Relaxed structures: Fe3PtNi2

In Fe3PtNi2, every Fe atom was replaced by Mn or Ru. Each began in the structure of Fe3PtNi2, and the atoms and the lattice relaxed within its symmetry.

Ru3PtNi2 (Pmma), held on the lattice of Fe3PtNi2, relaxed in PBEsol:
{"group": "Pmma", "cell": {"a": 3.635, "b": 3.625, "c": 10.647}, "sites": [["Ni", "2f", 0.25, 0.5, 0.2415], ["Ni", "2f", 0.25, 0.5, 0.921], ["Pt", "2f", 0.25, 0.5, 0.5898], ["Ru", "2e", 0.25, 0, 0.0807], ["Ru", "2e", 0.25, 0, 0.4099], ["Ru", "2e", 0.25, 0, 0.7617]]}
